Relaxed structures: Al2SeS

A second layer was laid on a sheet of Al2SeS, in different stackings. The atoms and the in-plane lattice relaxed, and the threefold axis kept the layers from sliding.

A sheet of Al2SeS, relaxed in PBE+D3(BJ) (GPAW):
4
Lattice="3.6399 0 0 -1.82 3.1523 0 0 0 17.842" pbc="T T F"
Se 0 2.102 6.503
Al 0 0 7.725
Al 0 0 10.296
S 0 2.102 11.33

A sheet of Al2SeS, two layers, parallel, Se over Al, relaxed in PBE+D3(BJ) (GPAW):
8
Lattice="3.639 0 0 -1.8195 3.1515 0 0 0 25.6612" pbc="T T F"
Se 0 0 6.406
Al 1.82 1.051 7.628
Al 1.82 1.051 10.198
S 0 0 11.227
Se 1.82 1.051 14.431
Al 0 2.101 15.65
Al 0 2.101 18.22
S 1.82 1.051 19.254

A sheet of Al2SeS, two layers, parallel, Se over S, relaxed in PBE+D3(BJ) (GPAW):
8
Lattice="3.6359 0 0 -1.818 3.1488 0 0 0 26.3612" pbc="T T F"
Se 0 0 6.486
Al 1.818 1.05 7.709
Al 1.818 1.05 10.279
S 0 0 11.312
Se 0 0 15.046
Al 1.818 1.05 16.269
Al 1.818 1.05 18.839
S 0 0 19.874

A sheet of Al2SeS, two layers, parallel, Se over a hollow, relaxed in PBE+D3(BJ) (GPAW):
8
Lattice="3.6386 0 0 -1.8193 3.1512 0 0 0 25.6612" pbc="T T F"
Se 0 0 6.414
Al 1.819 1.05 7.636
Al 1.819 1.05 10.206
S 0 0 11.236
Se 0 2.101 14.422
Al 0 0 15.641
Al 0 0 18.212
S 0 2.101 19.246

A sheet of Al2SeS, two layers, turned 180°, Se over S, relaxed in PBE+D3(BJ) (GPAW):
8
Lattice="3.6364 0 0 -1.8182 3.1492 0 0 0 26.3612" pbc="T T F"
Se 0 0 6.476
Al 1.818 1.05 7.7
Al 1.818 1.05 10.27
S 0 0 11.303
Se 0 0 15.055
Al 0 2.099 16.278
Al 0 2.099 18.848
S 0 0 19.884
